Ga2Al4N3Sb3 (P3m1)

The starting structure is that of AlN (P6_3mc), with 1/3 of the Al replaced by Ga and 1/2 of the N replaced by Sb in one ordered arrangement.

Method
r2SCAN+rVV10: meta-GGA DFT (our DFT code), gave the structure
rVV10: plane-wave DFT (our DFT code), relaxed for itself

Computing times, on virtual CPUs of a shared Intel Xeon (Granite Rapids) server
Method | k-points | One run
r2SCAN+rVV10 (our DFT code) | 11×11×1 | 1.8 min on 1 CPU
r2SCAN+rVV10 (VASP) | 11×11×1 | not given
rVV10 (our DFT code) | 11×11×1 | 62 s on 1 CPU
r2SCAN (our DFT code) | 11×11×1 | 42 s on 1 CPU
One run is the wall time to compute the 12-atom cell from scratch, at fixed geometry with those k-points, plus any analysis of its bands, orbitals and charges, which differs between methods.

A machine-learned potential finds that this structure, once disturbed, distorts and gains at least 35 meV per atom. The density of states is a broadened average over interpolated bands, and can be 20% or more from the value at the Fermi level itself. The k-mesh alone can make changes of about 3% in the density of states, so its trend here is hardly resolved.

Properties
Property | Method and value
Formation energy (eV/atom) | r2SCAN+rVV10 gives −0.402, rVV10 gives −0.354
Volume per atom (Å³) | r2SCAN+rVV10 gives 17.52, rVV10 gives 18.50
Density of states within 0.4 eV of E_F (states/eV per atom) | r2SCAN+rVV10 gives 0.27, rVV10 gives 0.31

It has no band gap in r2SCAN+rVV10.

Structure
The crystal is trigonal (P3m1). Its primitive cell in POSCAR format:
Ga2Al4N3Sb3
1.0
3.1219 0 0
-1.561 2.7037 0
0 0 24.9051
N Al Ga Sb
3 4 2 3
Direct
0 0 0.3271
0.6667 0.3333 0.4253
0 0 0.9678
0.6667 0.3333 0.3474
0 0 0.446
0.6667 0.3333 0.6677
0 0 0.8925
0 0 0.2435
0.6667 0.3333 0.997
0.6667 0.3333 0.1044
0 0 0.5585
0.6667 0.3333 0.7828